Computed properties of Li2ScTaRh4 (R-3m)

The starting structure is that of LiHfRh2 (Fm-3m), with Hf replaced by equal parts of Sc and Ta in one ordered arrangement.

Method
We optimised the atoms and lattice with plane-wave PBE in VASP, keeping the symmetry. For comparison we relaxed it with the machine-learned potential MACE-MPA-0.

Computing times, on virtual CPUs of a shared server
Method | k-points | One run
PBE (VASP) | 10×10×10 | 79 s on 6 CPUs
rSCAN (VASP) | 10×10×10 | 3 min on 12 CPUs
MACE-MPA-0 | n/a | under 1 s on 1 CPU
One run is the wall time to compute the 8-atom cell from scratch, at fixed geometry with those k-points, plus any analysis of its bands, orbitals and charges, which differs between methods.

The density of states is a broadened average over interpolated bands, and can be 20% or more from the value at the Fermi level itself.

Structure
The crystal is trigonal (R-3m). Its primitive cell in fractional coordinates:
a, b, c = 4.364, 4.364, 7.533 Å; α, β, γ = 90°, 106.84°, 120°
Li 0.4985 0.7492 0.2477
Li 0.5015 0.2508 0.7523
Sc 0 0 0
Rh 0.7557 0.3779 0.1336
Rh 0.2443 0.6221 0.8664
Rh 0.7446 0.8723 0.6168
Rh 0.2554 0.1277 0.3832
Ta 0 0.5 0.5

Properties
Formation energy (eV/atom): PBE gives −0.587, MACE-MPA-0 gives −0.612
Volume per atom (Å³): PBE gives 14.64, MACE-MPA-0 gives 14.63
Bulk modulus (GPa): MACE-MPA-0 gives 142
Density of states at E_F (states/eV per atom): PBE gives 0.46

It has no band gap in PBE.

Stability
At 0 K, MACE-MPA-0 finds no imaginary vibration in a supercell of 32 atoms.